Relaxed structures: Pd

In pure Pd, one Pd atom in 27 was replaced by Cu, Cd or Ir. All runs used one cell of 27 atoms, in which the atoms and the lattice relaxed.

Cu substituting for Pd in Pd (Fm-3m), 1 in 27, relaxed in PBEsol (VASP):
{"group": "Fm-3m", "cell": {"a": 11.591}, "sites": [["Cu", "4a", 0, 0, 0], ["Pd", "24e", 0, 0, 0.3332], ["Pd", "32f", 0.1666, 0.1666, 0.3334], ["Pd", "48h", 0, 0.1651, 0.1651]]}

Cd substituting for Pd in Pd (Fm-3m), 1 in 27, relaxed in PBEsol (VASP):
{"group": "Fm-3m", "cell": {"a": 11.654}, "sites": [["Cd", "4a", 0, 0, 0], ["Pd", "24e", 0, 0, 0.3333], ["Pd", "32f", 0.1667, 0.1667, 0.3333], ["Pd", "48h", 0, 0.1674, 0.1674]]}
